Relaxed structures: W3S2Se2Te2

Biaxial strain was applied to W3S2Se2Te2 in the (0001) plane. Positive strain is tensile. Indices refer to the conventional cell of the ordered crystal (P3m1). The atoms and the rest of the lattice relaxed, so that the only stress is the imposed one.

W3S2Se2Te2 (P3m1), unstable to distortion according to a learned potential, relaxed in r2SCAN+D3(BJ) (VASP):
{"group": "P3m1", "cell": {"a": 3.322, "c": 20.476}, "sites": [["S", "1b", "1/3", "2/3", 0.2838], ["S", "1b", "1/3", "2/3", 0.4315], ["Se", "1a", 0, 0, 0.5847], ["Se", "1a", 0, 0, 0.7466], ["Te", "1b", "1/3", "2/3", 0.0947], ["Te", "1b", "1/3", "2/3", 0.9101], ["W", "1a", 0, 0, 0.0024], ["W", "1a", 0, 0, 0.3576], ["W", "1b", "1/3", "2/3", 0.6656]]}

W3S2Se2Te2 (P3m1), unstable to distortion according to a learned potential, relaxed in rev-vdW-DF2 (VASP):
{"group": "P3m1", "cell": {"a": 3.326, "c": 20.493}, "sites": [["S", "1b", "1/3", "2/3", 0.2836], ["S", "1b", "1/3", "2/3", 0.4324], ["Se", "1a", 0, 0, 0.5838], ["Se", "1a", 0, 0, 0.7476], ["Te", "1b", "1/3", "2/3", 0.0952], ["Te", "1b", "1/3", "2/3", 0.9087], ["W", "1a", 0, 0, 0.002], ["W", "1a", 0, 0, 0.358], ["W", "1b", "1/3", "2/3", 0.6657]]}

W3S2Se2Te2 (P3m1), unstable to distortion according to a learned potential, relaxed in HSE06+D3(BJ) (VASP):
{"group": "P3m1", "cell": {"a": 3.256, "c": 19.616}, "sites": [["S", "1b", "1/3", "2/3", 0.2806], ["S", "1b", "1/3", "2/3", 0.435], ["Se", "1a", 0, 0, 0.5823], ["Se", "1a", 0, 0, 0.7514], ["Te", "1b", "1/3", "2/3", 0.0973], ["Te", "1b", "1/3", "2/3", 0.9049], ["W", "1a", 0, 0, 0.0011], ["W", "1a", 0, 0, 0.3578], ["W", "1b", "1/3", "2/3", 0.6668]]}

W3S2Se2Te2 (P3m1), unstable to distortion according to a learned potential, relaxed in vdW-DF-cx (SIESTA):
{"group": "P3m1", "cell": {"a": 3.328, "c": 20.275}, "sites": [["S", "1b", "1/3", "2/3", 0.2833], ["S", "1b", "1/3", "2/3", 0.4341], ["Se", "1a", 0, 0, 0.5821], ["Se", "1a", 0, 0, 0.7489], ["Te", "1b", "1/3", "2/3", 0.0966], ["Te", "1b", "1/3", "2/3", 0.9065], ["W", "1a", 0, 0, 0.0016], ["W", "1a", 0, 0, 0.3586], ["W", "1b", "1/3", "2/3", 0.6655]]}

W3S2Se2Te2 (P3m1), -1% biaxial strain in the (0001) plane, relaxed in r2SCAN+D3(BJ) (VASP):
{"group": "P3m1", "cell": {"a": 3.289, "c": 20.547}, "sites": [["S", "1b", "1/3", "2/3", 0.2834], ["S", "1b", "1/3", "2/3", 0.4315], ["Se", "1a", 0, 0, 0.5843], ["Se", "1a", 0, 0, 0.7468], ["Te", "1b", "1/3", "2/3", 0.0953], ["Te", "1b", "1/3", "2/3", 0.91], ["W", "1a", 0, 0, 0.0027], ["W", "1a", 0, 0, 0.3574], ["W", "1b", "1/3", "2/3", 0.6655]]}

W3S2Se2Te2 (P3m1), -1% biaxial strain in the (0001) plane, relaxed in rev-vdW-DF2 (VASP):
{"group": "P3m1", "cell": {"a": 3.293, "c": 20.574}, "sites": [["S", "1b", "1/3", "2/3", 0.2832], ["S", "1b", "1/3", "2/3", 0.4325], ["Se", "1a", 0, 0, 0.5834], ["Se", "1a", 0, 0, 0.7478], ["Te", "1b", "1/3", "2/3", 0.0958], ["Te", "1b", "1/3", "2/3", 0.9086], ["W", "1a", 0, 0, 0.0022], ["W", "1a", 0, 0, 0.3578], ["W", "1b", "1/3", "2/3", 0.6656]]}

W3S2Se2Te2 (P3m1), -1% biaxial strain in the (0001) plane, relaxed in HSE06+D3(BJ) (VASP):
{"group": "P3m1", "cell": {"a": 3.224, "c": 19.678}, "sites": [["S", "1b", "1/3", "2/3", 0.2802], ["S", "1b", "1/3", "2/3", 0.4351], ["Se", "1a", 0, 0, 0.5819], ["Se", "1a", 0, 0, 0.7517], ["Te", "1b", "1/3", "2/3", 0.0978], ["Te", "1b", "1/3", "2/3", 0.9046], ["W", "1a", 0, 0, 0.0012], ["W", "1a", 0, 0, 0.3576], ["W", "1b", "1/3", "2/3", 0.6667]]}

W3S2Se2Te2 (P3m1), -1% biaxial strain in the (0001) plane, relaxed in vdW-DF-cx (SIESTA):
{"group": "P3m1", "cell": {"a": 3.294, "c": 20.333}, "sites": [["S", "1b", "1/3", "2/3", 0.2831], ["S", "1b", "1/3", "2/3", 0.4345], ["Se", "1a", 0, 0, 0.5818], ["Se", "1a", 0, 0, 0.7493], ["Te", "1b", "1/3", "2/3", 0.0968], ["Te", "1b", "1/3", "2/3", 0.9058], ["W", "1a", 0, 0, 0.0013], ["W", "1a", 0, 0, 0.3588], ["W", "1b", "1/3", "2/3", 0.6655]]}

W3S2Se2Te2 (P3m1), -2% biaxial strain in the (0001) plane, relaxed in r2SCAN+D3(BJ) (VASP):
{"group": "P3m1", "cell": {"a": 3.256, "c": 20.619}, "sites": [["S", "1b", "1/3", "2/3", 0.283], ["S", "1b", "1/3", "2/3", 0.4316], ["Se", "1a", 0, 0, 0.5839], ["Se", "1a", 0, 0, 0.747], ["Te", "1b", "1/3", "2/3", 0.0959], ["Te", "1b", "1/3", "2/3", 0.9099], ["W", "1a", 0, 0, 0.0029], ["W", "1a", 0, 0, 0.3573], ["W", "1b", "1/3", "2/3", 0.6654]]}

W3S2Se2Te2 (P3m1), -2% biaxial strain in the (0001) plane, relaxed in rev-vdW-DF2 (VASP):
{"group": "P3m1", "cell": {"a": 3.26, "c": 20.657}, "sites": [["S", "1b", "1/3", "2/3", 0.2828], ["S", "1b", "1/3", "2/3", 0.4326], ["Se", "1a", 0, 0, 0.583], ["Se", "1a", 0, 0, 0.748], ["Te", "1b", "1/3", "2/3", 0.0964], ["Te", "1b", "1/3", "2/3", 0.9085], ["W", "1a", 0, 0, 0.0025], ["W", "1a", 0, 0, 0.3577], ["W", "1b", "1/3", "2/3", 0.6655]]}

W3S2Se2Te2 (P3m1), -2% biaxial strain in the (0001) plane, relaxed in HSE06+D3(BJ) (VASP):
{"group": "P3m1", "cell": {"a": 3.191, "c": 19.735}, "sites": [["S", "1b", "1/3", "2/3", 0.2798], ["S", "1b", "1/3", "2/3", 0.4353], ["Se", "1a", 0, 0, 0.5814], ["Se", "1a", 0, 0, 0.7519], ["Te", "1b", "1/3", "2/3", 0.0985], ["Te", "1b", "1/3", "2/3", 0.9045], ["W", "1a", 0, 0, 0.0015], ["W", "1a", 0, 0, 0.3575], ["W", "1b", "1/3", "2/3", 0.6666]]}

W3S2Se2Te2 (P3m1), -2% biaxial strain in the (0001) plane, relaxed in vdW-DF-cx (SIESTA):
{"group": "P3m1", "cell": {"a": 3.261, "c": 20.395}, "sites": [["S", "1b", "1/3", "2/3", 0.2822], ["S", "1b", "1/3", "2/3", 0.4342], ["Se", "1a", 0, 0, 0.5818], ["Se", "1a", 0, 0, 0.7502], ["Te", "1b", "1/3", "2/3", 0.0973], ["Te", "1b", "1/3", "2/3", 0.9056], ["W", "1a", 0, 0, 0.0015], ["W", "1a", 0, 0, 0.3582], ["W", "1b", "1/3", "2/3", 0.666]]}

W3S2Se2Te2 (P3m1), -3% biaxial strain in the (0001) plane, relaxed in r2SCAN+D3(BJ) (VASP):
{"group": "P3m1", "cell": {"a": 3.222, "c": 20.689}, "sites": [["S", "1b", "1/3", "2/3", 0.2825], ["S", "1b", "1/3", "2/3", 0.4317], ["Se", "1a", 0, 0, 0.5835], ["Se", "1a", 0, 0, 0.7473], ["Te", "1b", "1/3", "2/3", 0.0966], ["Te", "1b", "1/3", "2/3", 0.9097], ["W", "1a", 0, 0, 0.0031], ["W", "1a", 0, 0, 0.3571], ["W", "1b", "1/3", "2/3", 0.6654]]}

W3S2Se2Te2 (P3m1), -3% biaxial strain in the (0001) plane, relaxed in rev-vdW-DF2 (VASP):
{"group": "P3m1", "cell": {"a": 3.226, "c": 20.733}, "sites": [["S", "1b", "1/3", "2/3", 0.2823], ["S", "1b", "1/3", "2/3", 0.4326], ["Se", "1a", 0, 0, 0.5827], ["Se", "1a", 0, 0, 0.7483], ["Te", "1b", "1/3", "2/3", 0.097], ["Te", "1b", "1/3", "2/3", 0.9084], ["W", "1a", 0, 0, 0.0027], ["W", "1a", 0, 0, 0.3575], ["W", "1b", "1/3", "2/3", 0.6654]]}

W3S2Se2Te2 (P3m1), -3% biaxial strain in the (0001) plane, relaxed in HSE06+D3(BJ) (VASP):
{"group": "P3m1", "cell": {"a": 3.158, "c": 19.796}, "sites": [["S", "1b", "1/3", "2/3", 0.2794], ["S", "1b", "1/3", "2/3", 0.4355], ["Se", "1a", 0, 0, 0.5809], ["Se", "1a", 0, 0, 0.7522], ["Te", "1b", "1/3", "2/3", 0.0991], ["Te", "1b", "1/3", "2/3", 0.9043], ["W", "1a", 0, 0, 0.0017], ["W", "1a", 0, 0, 0.3575], ["W", "1b", "1/3", "2/3", 0.6665]]}

W3S2Se2Te2 (P3m1), -3% biaxial strain in the (0001) plane, relaxed in vdW-DF-cx (SIESTA):
{"group": "P3m1", "cell": {"a": 3.228, "c": 20.475}, "sites": [["S", "1b", "1/3", "2/3", 0.2819], ["S", "1b", "1/3", "2/3", 0.4343], ["Se", "1a", 0, 0, 0.5812], ["Se", "1a", 0, 0, 0.7503], ["Te", "1b", "1/3", "2/3", 0.0981], ["Te", "1b", "1/3", "2/3", 0.9056], ["W", "1a", 0, 0, 0.0019], ["W", "1a", 0, 0, 0.3581], ["W", "1b", "1/3", "2/3", 0.6657]]}

W3S2Se2Te2 (P3m1), -3% biaxial strain in the (0001) plane, other dimensions held, relaxed in r2SCAN+D3(BJ) (VASP):
{"group": "P3m1", "cell": {"a": 3.222, "c": 20.474}, "sites": [["S", "1b", "1/3", "2/3", 0.2816], ["S", "1b", "1/3", "2/3", 0.4323], ["Se", "1a", 0, 0, 0.5827], ["Se", "1a", 0, 0, 0.748], ["Te", "1b", "1/3", "2/3", 0.0977], ["Te", "1b", "1/3", "2/3", 0.9091], ["W", "1a", 0, 0, 0.0034], ["W", "1a", 0, 0, 0.3569], ["W", "1b", "1/3", "2/3", 0.6653]]}

W3S2Se2Te2 (P3m1), -3% biaxial strain in the (0001) plane, other dimensions held, relaxed in rev-vdW-DF2 (VASP):
{"group": "P3m1", "cell": {"a": 3.226, "c": 20.494}, "sites": [["S", "1b", "1/3", "2/3", 0.2814], ["S", "1b", "1/3", "2/3", 0.4333], ["Se", "1a", 0, 0, 0.5816], ["Se", "1a", 0, 0, 0.749], ["Te", "1b", "1/3", "2/3", 0.0983], ["Te", "1b", "1/3", "2/3", 0.9077], ["W", "1a", 0, 0, 0.003], ["W", "1a", 0, 0, 0.3573], ["W", "1b", "1/3", "2/3", 0.6653]]}

W3S2Se2Te2 (P3m1), -3% biaxial strain in the (0001) plane, other dimensions held, relaxed in HSE06+D3(BJ) (VASP):
{"group": "P3m1", "cell": {"a": 3.158, "c": 19.608}, "sites": [["S", "1b", "1/3", "2/3", 0.2788], ["S", "1b", "1/3", "2/3", 0.4362], ["Se", "1a", 0, 0, 0.58], ["Se", "1a", 0, 0, 0.7527], ["Te", "1b", "1/3", "2/3", 0.1], ["Te", "1b", "1/3", "2/3", 0.9037], ["W", "1a", 0, 0, 0.0018], ["W", "1a", 0, 0, 0.3575], ["W", "1b", "1/3", "2/3", 0.6663]]}

W3S2Se2Te2 (P3m1), -3% biaxial strain in the (0001) plane, other dimensions held, relaxed in vdW-DF-cx (SIESTA):
{"group": "P3m1", "cell": {"a": 3.228, "c": 20.266}, "sites": [["S", "1b", "1/3", "2/3", 0.2809], ["S", "1b", "1/3", "2/3", 0.4348], ["Se", "1a", 0, 0, 0.5803], ["Se", "1a", 0, 0, 0.7509], ["Te", "1b", "1/3", "2/3", 0.0994], ["Te", "1b", "1/3", "2/3", 0.9051], ["W", "1a", 0, 0, 0.0023], ["W", "1a", 0, 0, 0.3578], ["W", "1b", "1/3", "2/3", 0.6656]]}
